Relaxed structures: MgHg2ZnS4

In MgHg2ZnS4, every S atom was replaced by Se or Te. Each began in the structure of MgHg2ZnS4, and the atoms and the lattice relaxed within its symmetry.

MgHg2ZnS4 (R3m), relaxed in PBEsol (VASP):
{"group": "R3m", "cell": {"a": 4.025, "c": 39.501}, "sites": [["Hg", "3a", 0, 0, 0.2473], ["Hg", "3a", 0, 0, 0.7505], ["Mg", "3a", 0, 0, 0.0008], ["S", "3a", 0, 0, 0.1833], ["S", "3a", 0, 0, 0.4419], ["S", "3a", 0, 0, 0.6866], ["S", "3a", 0, 0, 0.939], ["Zn", "3a", 0, 0, 0.5005]]}

MgHg2ZnS4 (R3m), relaxed in SCAN+rVV10 (VASP):
{"group": "R3m", "cell": {"a": 4.015, "c": 39.53}, "sites": [["Hg", "3a", 0, 0, 0.2472], ["Hg", "3a", 0, 0, 0.7501], ["Mg", "3a", 0, 0, 0.0007], ["S", "3a", 0, 0, 0.1835], ["S", "3a", 0, 0, 0.4421], ["S", "3a", 0, 0, 0.6863], ["S", "3a", 0, 0, 0.9394], ["Zn", "3a", 0, 0, 0.5007]]}

MgHg2ZnS4 (R3m), relaxed in WC (SIESTA):
{"group": "R3m", "cell": {"a": 4.046, "c": 38.883}, "sites": [["Hg", "3a", 0, 0, 0.2486], ["Hg", "3a", 0, 0, 0.7517], ["Mg", "3a", 0, 0, 0.9992], ["S", "3a", 0, 0, 0.0622], ["S", "3a", 0, 0, 0.3136], ["S", "3a", 0, 0, 0.5586], ["S", "3a", 0, 0, 0.8169], ["Zn", "3a", 0, 0, 0.499]]}

MgHg2ZnSe4 (R3m), relaxed in PBEsol (VASP):
{"group": "R3m", "cell": {"a": 4.222, "c": 41.307}, "sites": [["Hg", "3a", 0, 0, 0.2493], ["Hg", "3a", 0, 0, 0.7525], ["Mg", "3a", 0, 0, 0.9992], ["Se", "3a", 0, 0, 0.0615], ["Se", "3a", 0, 0, 0.3132], ["Se", "3a", 0, 0, 0.5585], ["Se", "3a", 0, 0, 0.8165], ["Zn", "3a", 0, 0, 0.4993]]}

MgHg2ZnSe4 (R3m), relaxed in SCAN+rVV10 (VASP):
{"group": "R3m", "cell": {"a": 4.209, "c": 41.245}, "sites": [["Hg", "3a", 0, 0, 0.2494], ["Hg", "3a", 0, 0, 0.7525], ["Mg", "3a", 0, 0, 0.9991], ["Se", "3a", 0, 0, 0.0611], ["Se", "3a", 0, 0, 0.3134], ["Se", "3a", 0, 0, 0.5585], ["Se", "3a", 0, 0, 0.8165], ["Zn", "3a", 0, 0, 0.4995]]}

MgHg2ZnSe4 (R3m), relaxed in WC (SIESTA):
{"group": "R3m", "cell": {"a": 4.236, "c": 40.822}, "sites": [["Hg", "3a", 0, 0, 0.2484], ["Hg", "3a", 0, 0, 0.7514], ["Mg", "3a", 0, 0, 0.0005], ["Se", "3a", 0, 0, 0.1834], ["Se", "3a", 0, 0, 0.4412], ["Se", "3a", 0, 0, 0.6867], ["Se", "3a", 0, 0, 0.9375], ["Zn", "3a", 0, 0, 0.501]]}

MgHg2ZnTe4 (R3m), relaxed in PBEsol (VASP):
{"group": "R3m", "cell": {"a": 4.52, "c": 44.2}, "sites": [["Hg", "3a", 0, 0, 0.2475], ["Hg", "3a", 0, 0, 0.7515], ["Mg", "3a", 0, 0, 0.0004], ["Te", "3a", 0, 0, 0.1839], ["Te", "3a", 0, 0, 0.4409], ["Te", "3a", 0, 0, 0.6879], ["Te", "3a", 0, 0, 0.9373], ["Zn", "3a", 0, 0, 0.5005]]}

MgHg2ZnTe4 (R3m), relaxed in r2SCAN (VASP):
{"group": "R3m", "cell": {"a": 4.551, "c": 44.525}, "sites": [["Hg", "3a", 0, 0, 0.2487], ["Hg", "3a", 0, 0, 0.7524], ["Mg", "3a", 0, 0, 0.9995], ["Te", "3a", 0, 0, 0.0623], ["Te", "3a", 0, 0, 0.3125], ["Te", "3a", 0, 0, 0.5591], ["Te", "3a", 0, 0, 0.816], ["Zn", "3a", 0, 0, 0.4996]]}

MgHg2ZnTe4 (R3m), relaxed in SCAN+rVV10 (VASP):
{"group": "R3m", "cell": {"a": 4.504, "c": 43.896}, "sites": [["Hg", "3a", 0, 0, 0.2476], ["Hg", "3a", 0, 0, 0.7518], ["Mg", "3a", 0, 0, 0.0005], ["Te", "3a", 0, 0, 0.1841], ["Te", "3a", 0, 0, 0.4406], ["Te", "3a", 0, 0, 0.688], ["Te", "3a", 0, 0, 0.937], ["Zn", "3a", 0, 0, 0.5005]]}

MgHg2ZnTe4 (R3m), relaxed in WC (SIESTA):
{"group": "R3m", "cell": {"a": 4.496, "c": 44.187}, "sites": [["Hg", "3a", 0, 0, 0.2481], ["Hg", "3a", 0, 0, 0.7524], ["Mg", "3a", 0, 0, 0.0003], ["Te", "3a", 0, 0, 0.0633], ["Te", "3a", 0, 0, 0.3115], ["Te", "3a", 0, 0, 0.5589], ["Te", "3a", 0, 0, 0.8159], ["Zn", "3a", 0, 0, 0.4996]]}

MgHg2ZnSe4 (R3m), held on the lattice of MgHg2ZnS4, relaxed in PBEsol (VASP):
{"group": "R3m", "cell": {"a": 4.025, "c": 39.501}, "sites": [["Hg", "3a", 0, 0, 0.2468], ["Hg", "3a", 0, 0, 0.7498], ["Mg", "3a", 0, 0, 0.0012], ["Se", "3a", 0, 0, 0.1828], ["Se", "3a", 0, 0, 0.4422], ["Se", "3a", 0, 0, 0.6859], ["Se", "3a", 0, 0, 0.9395], ["Zn", "3a", 0, 0, 0.5017]]}

MgHg2ZnSe4 (R3m), held on the lattice of MgHg2ZnS4, relaxed in r2SCAN (VASP):
{"group": "R3m", "cell": {"a": 4.042, "c": 39.824}, "sites": [["Hg", "3a", 0, 0, 0.2469], ["Hg", "3a", 0, 0, 0.7496], ["Mg", "3a", 0, 0, 0.0012], ["Se", "3a", 0, 0, 0.183], ["Se", "3a", 0, 0, 0.4422], ["Se", "3a", 0, 0, 0.6858], ["Se", "3a", 0, 0, 0.9399], ["Zn", "3a", 0, 0, 0.5014]]}

MgHg2ZnSe4 (R3m), held on the lattice of MgHg2ZnS4, relaxed in SCAN+rVV10 (VASP):
{"group": "R3m", "cell": {"a": 4.015, "c": 39.528}, "sites": [["Hg", "3a", 0, 0, 0.2468], ["Hg", "3a", 0, 0, 0.7496], ["Mg", "3a", 0, 0, 0.0012], ["Se", "3a", 0, 0, 0.183], ["Se", "3a", 0, 0, 0.4422], ["Se", "3a", 0, 0, 0.6859], ["Se", "3a", 0, 0, 0.9397], ["Zn", "3a", 0, 0, 0.5016]]}

MgHg2ZnSe4 (R3m), held on the lattice of MgHg2ZnS4, relaxed in WC (SIESTA):
{"group": "R3m", "cell": {"a": 4.046, "c": 38.887}, "sites": [["Hg", "3a", 0, 0, 0.2499], ["Hg", "3a", 0, 0, 0.7523], ["Mg", "3a", 0, 0, 0.9985], ["Se", "3a", 0, 0, 0.0612], ["Se", "3a", 0, 0, 0.3151], ["Se", "3a", 0, 0, 0.5581], ["Se", "3a", 0, 0, 0.8177], ["Zn", "3a", 0, 0, 0.4972]]}
